Relaxed structures: MoSSe

In a sheet of MoSSe, every Mo atom was replaced by Ti, W or Re. Each began in the structure of MoSSe, and the atoms and the in-plane lattice relaxed within its symmetry.

A sheet of TiSSe, relaxed in PBE (VASP):
3
Lattice="3.4181 0 0 -1.7091 2.9602 0 0 0 16.1859" pbc="T T F"
Se 0 1.973 6.514
Ti 1.709 0.987 8.219
S 0 1.973 9.634

A sheet of ReSSe, spin-polarized, unstable to distortion according to a learned potential, relaxed in PBE (VASP) (doubtful):
3
Lattice="3.2554 0 0 -1.6277 2.8193 0 0 0 16.2188" pbc="T T F"
Se 0 1.88 6.482
Re 1.628 0.94 8.241
S 0 1.88 9.694

A sheet of TiSSe, held on the lattice of MoSSe, relaxed in PBE (VASP):
3
Lattice="3.2506 0 0 -1.6253 2.8151 0 0 0 16.242" pbc="T T F"
Se 0 1.877 6.498
Ti 1.625 0.938 8.243
S 0 1.877 9.713
